Computed properties of MgY4ScRu2 (R-3m)

The starting structure is that of MgY2Ru (Fm-3m), with half of the Mg replaced by Sc in one ordered arrangement.

Method
Structure relaxed by PBE in the program VASP. Also run on that structure: LDA (GPAW). Relaxed separately: the machine-learned potential PET-OMat-S.

Computing times, on virtual CPUs of a shared server
Method | k-points | One run
PBE (VASP) | 8×8×8 | not given
LDA (GPAW) | 8×8×8 | 6.5 min on 4 CPUs
PET-OMat-S | n/a | under 1 s on 1 CPU
One run is the wall time to compute the 8-atom cell from scratch, at fixed geometry with those k-points, plus any analysis of its bands, orbitals and charges, which differs between methods.

A machine-learned potential finds that this structure, once disturbed, distorts and gains at least 139 meV per atom. The density of states is a broadened average over interpolated bands, and can be 20% or more from the value at the Fermi level itself.

Structure
The crystal is trigonal (R-3m). Its primitive cell in POSCAR format:
MgY4ScRu2
1.0
2.5168 4.3593 0
-2.5168 4.3593 0
0 -2.9062 8.3092
Mg Sc Y Ru
1 1 4 2
Direct
0.5 0.5 0.5
0 0 0
0.6233 0.6233 0.8699
0.3767 0.3767 0.1301
0.1259 0.1259 0.3776
0.8741 0.8741 0.6224
0.254 0.254 0.7621
0.746 0.746 0.2379

Stability
At 0 K, PET-OMat-S finds it unstable, with imaginary vibration at the zone centre (down to 61i cm⁻¹).

Properties
Method | Formation energy (eV/atom) | Volume per atom (Å³) | Bulk modulus (GPa) | Density of states at E_F (states/eV per atom)
PBE | −0.091 | 22.79 | n/a | 1.01
PET-OMat-S | −0.087 | 22.81 | 69 | n/a
LDA | n/a | n/a | n/a | 1.10

It has no band gap in PBE, and the states at the Fermi level are mainly Y d, Sc d and Ru d.